Relaxed structures: MoSeTe

Sheets with different numbers of (001) layers were taken from layered MoSeTe, stacked as in the bulk. Indices refer to the conventional cell of the ordered crystal (Pm). Each sheet stands free in vacuum, and its atoms and in-plane lattice relaxed.

MoSeTe (Pm), relaxed in PBE+D3(BJ) (VASP):
{"group": "Pm", "cell": {"a": 6.192, "b": 3.335, "c": 13.199, "beta": 97.91}, "sites": [["Mo", "1a", 0.1716, 0, 0.0062], ["Mo", "1a", 0.696, 0, 0.4965], ["Mo", "1b", 0.3227, 0.5, 0.508], ["Mo", "1b", 0.809, 0.5, 0.9883], ["Se", "1a", 0.0531, 0, 0.404], ["Se", "1a", 0.4707, 0, 0.6418], ["Se", "1a", 0.8737, 0, 0.8544], ["Se", "1b", 0.1041, 0.5, 0.1409], ["Te", "1a", 0.5947, 0, 0.1113], ["Te", "1b", 0.3868, 0.5, 0.8805], ["Te", "1b", 0.5431, 0.5, 0.3442], ["Te", "1b", 0.9744, 0.5, 0.6239]]}

A sheet of MoSeTe (Pm), 1 layer, relaxed in PBE+D3(BJ) (VASP):
12
Lattice="3.3136 0 0 0 6.1767 0 0 0 23.2379" pbc="T T F"
Se 0 3.542 6.397
Te 1.657 0.506 6.615
Mo 1.657 2.868 8.157
Mo 0 5.191 8.314
Se 0 1.384 9.532
Te 1.657 4.519 10.314
Se 1.657 2.206 13.079
Te 0 5.274 13.44
Mo 0 2.863 14.848
Mo 1.657 0.651 15.069
Te 1.657 4.426 16.521
Se 0 1.287 16.835

A sheet of MoSeTe (Pm), 2 layers, relaxed in PBE+D3(BJ) (VASP):
24
Lattice="3.3202 0 0 0 6.1802 0 0 0 36.2302" pbc="T T F"
Se 0 3.502 6.285
Te 1.66 0.462 6.505
Mo 1.66 2.828 8.043
Mo 0 5.15 8.201
Se 0 1.345 9.416
Te 1.66 4.481 10.199
Se 1.66 2.179 12.942
Te 0 5.258 13.309
Mo 0 2.839 14.706
Mo 1.66 0.628 14.936
Te 1.66 4.402 16.363
Se 0 1.27 16.693
Se 0 5.363 19.537
Te 1.66 2.327 19.765
Mo 1.66 4.689 21.29
Mo 0 0.836 21.441
Se 0 3.209 22.66
Te 1.66 0.165 23.439
Se 1.66 4.05 26.185
Te 0 0.943 26.549
Mo 0 4.708 27.952
Mo 1.66 2.496 28.175
Te 1.66 0.091 29.622
Se 0 3.132 29.939
